Crystal record: SrCaZrMoO6 (Pmmm)

This crystal was modelled from Sr2TiMnO6 (P4/mmm; itself made from SrTiO3 by substitution) by replacing 50% of the Sr by Ca in an ordered pattern, then replacing Ti by Zr, then replacing Mn by Mo.

How was it computed?
PBEsol: plane-wave DFT (VASP), gave the structure
CHGNet 0.3.0: machine-learned potential, relaxed for itself

Computing times, on virtual CPUs of a shared server
Method | k-points | One run
PBEsol (VASP) | 5×5×7 | 3.1 min on 1 CPU
CHGNet 0.3.0 | n/a | under 1 s on 1 CPU
One run is the wall time to compute the 10-atom cell from scratch, at fixed geometry with those k-points, plus any analysis of its bands, orbitals and charges, which differs between methods.

A machine-learned potential finds that this structure, once disturbed, distorts and gains at least 87 meV per atom. The density of states is a broadened average over interpolated bands, and can be 20% or more from the value at the Fermi level itself.

Where are the atoms?
The crystal is orthorhombic (Pmmm). Its primitive cell in POSCAR format:
SrCaZrMoO6
1.0
0 0 -5.7128
0 5.6896 0
4.0127 0 0
O Zr Mo Ca Sr
6 1 1 1 1
Direct
0.7463 0.7427 0.5
0.7463 0.2573 0.5
0.5 0.5 0
0.2537 0.2573 0.5
0.2537 0.7427 0.5
0 0 0
0 0 0.5
0.5 0.5 0.5
0 0.5 0
0.5 0 0

What is known of its stability?
At 0 K, CHGNet 0.3.0 finds it unstable, with imaginary vibration at the zone centre (down to 191i cm⁻¹).

What does the calculation predict?
Property | PBEsol | CHGNet 0.3.0
Formation energy (eV/atom) | −2.857 | n/a
Volume per atom (Å³) | 13.04 | 14.00
Density of states at E_F (states/eV per atom) | 0.32 | n/a

It has no band gap in PBEsol, and the states at the Fermi level are mainly Mo d.